Crystal record: MoB3 (C2/m)

MoB3 was modelled from VB3 (C2/m) by replacing V by Mo.

r2SCAN: meta-GGA DFT, gave the structure
PBEsol: plane-wave DFT, relaxed for itself
PET-OMat-S: machine-learned potential, relaxed for itself

Computing times, on virtual CPUs of a shared AMD EPYC server
Method | k-points | One run
r2SCAN | 13×13×7 | 97 s on 1 CPU
PBEsol | 13×13×7 | 60 s on 1 CPU
r2SCAN+rVV10 | 13×13×7 | 54 s on 1 CPU
HSE06 | 11×11×6 | 67 s on 4 CPUs
HSE03+SOC | 11×11×6 | 2.3 min on 16 CPUs
PET-OMat-S | n/a | under 1 s on 1 CPU
One run is the wall time to compute the 8-atom cell from scratch, at fixed geometry with those k-points, plus any analysis of its bands, orbitals and charges, which differs between methods.

The density of states is a broadened average over interpolated bands, and can be 20% or more from the value at the Fermi level itself.

The crystal is monoclinic (C2/m). Its primitive cell in POSCAR format:
MoB3
1.0
3.9513 -1.5066 0.0708
3.9513 1.5066 0.0708
-2.0288 0 5.6845
B Mo
6 2
Direct
0.0452 0.0452 0.6936
0.9548 0.9548 0.3064
0.1928 0.1928 0.5297
0.8072 0.8072 0.4703
0.4676 0.4676 0.1349
0.5324 0.5324 0.8651
0.1889 0.1889 0.1683
0.8111 0.8111 0.8317

Property | r2SCAN | PBEsol | PET-OMat-S
Formation energy (eV/atom) | −0.228 | −0.278 | −0.249
Volume per atom (Å³) | 8.51 | 8.39 | 8.61
Bulk modulus (GPa) | n/a | 282 | 272
Density of states at E_F (states/eV per atom) | 0.29 | 0.31 | n/a
Shear modulus (GPa) | n/a | 185 | 187
Debye temperature from elasticity (K) | n/a | 875 | 884
Highest phonon at Γ (cm⁻¹) | n/a | 854 | 819

It has no band gap in r2SCAN, and the states at the Fermi level are mainly Mo d and B p. It has none in HSE06 or HSE03+SOC either.

At 0 K, PET-OMat-S finds no imaginary vibration in a supercell of 64 atoms.